Relaxed structures: Ti2WMoSi4

In Ti2WMoSi4, one Ti atom in 8 (next to 6 Si, 2 Ti and 4 W) was replaced by Zr, Hf or Pb. All runs used one cell of 32 atoms, in which the atoms and the lattice relaxed.

Zr substituting for Ti (next to 6 Si, 2 Ti and 4 W) in Ti2WMoSi4 (Pmm2), 1 in 8, relaxed in PBEsol (VASP):
{"group": "Amm2", "cell": {"a": 8.039, "b": 12.235, "c": 9.467}, "sites": [["Mo", "4e", 0.5, 0.1254, 0.2623], ["Mo", "4e", 0.5, 0.1256, 0.7595], ["Si", "4c", 0.2499, 0, 0.6914], ["Si", "4c", 0.2546, 0, 0.1977], ["Si", "8f", 0.2506, 0.2465, 0.1883], ["Si", "8f", 0.251, 0.1253, 0.4392], ["Si", "8f", 0.2545, 0.1293, 0.9298], ["Ti", "2a", 0, 0, 0.5123], ["Ti", "2b", 0.5, 0, 0.0105], ["Ti", "2b", 0.5, 0, 0.5115], ["Ti", "4d", 0, 0.2492, 0.5114], ["Ti", "4e", 0.5, 0.2494, 0.5119], ["W", "4d", 0, 0.1258, 0.2667], ["W", "4d", 0, 0.1271, 0.7563], ["Zr", "2a", 0, 0, 0.0103]]}

Hf substituting for Ti (next to 6 Si, 2 Ti and 4 W) in Ti2WMoSi4 (Pmm2), 1 in 8, relaxed in PBEsol (VASP):
{"group": "Amm2", "cell": {"a": 8.04, "b": 12.214, "c": 9.458}, "sites": [["Hf", "2a", 0, 0, 0.0108], ["Mo", "4e", 0.5, 0.1254, 0.2622], ["Mo", "4e", 0.5, 0.1254, 0.7598], ["Si", "4c", 0.2501, 0, 0.6902], ["Si", "4c", 0.2542, 0, 0.1966], ["Si", "8f", 0.2506, 0.247, 0.1885], ["Si", "8f", 0.2508, 0.1254, 0.4389], ["Si", "8f", 0.2542, 0.1285, 0.9305], ["Ti", "2a", 0, 0, 0.5122], ["Ti", "2b", 0.5, 0, 0.0108], ["Ti", "2b", 0.5, 0, 0.511], ["Ti", "4d", 0, 0.2497, 0.5117], ["Ti", "4e", 0.5, 0.2496, 0.512], ["W", "4d", 0, 0.1258, 0.2659], ["W", "4d", 0, 0.1266, 0.7575]]}

Pb substituting for Ti (next to 6 Si, 2 Ti and 4 W) in Ti2WMoSi4 (Pmm2), 1 in 8, relaxed in PBEsol (VASP):
{"group": "Amm2", "cell": {"a": 8.017, "b": 12.215, "c": 9.626}, "sites": [["Mo", "4e", 0.5, 0.125, 0.7459], ["Mo", "4e", 0.5, 0.1295, 0.2664], ["Pb", "2a", 0, 0, 0.0223], ["Si", "4c", 0.251, 0, 0.6791], ["Si", "4c", 0.2602, 0, 0.2386], ["Si", "8f", 0.2482, 0.1339, 0.4492], ["Si", "8f", 0.2487, 0.2433, 0.1846], ["Si", "8f", 0.2638, 0.123, 0.9106], ["Ti", "2a", 0, 0, 0.5105], ["Ti", "2b", 0.5, 0, 0.0214], ["Ti", "2b", 0.5, 0, 0.5006], ["Ti", "4d", 0, 0.2382, 0.0086], ["Ti", "4e", 0.5, 0.2446, 0.0097], ["W", "4d", 0, 0.1243, 0.7586], ["W", "4d", 0, 0.1273, 0.2709]]}
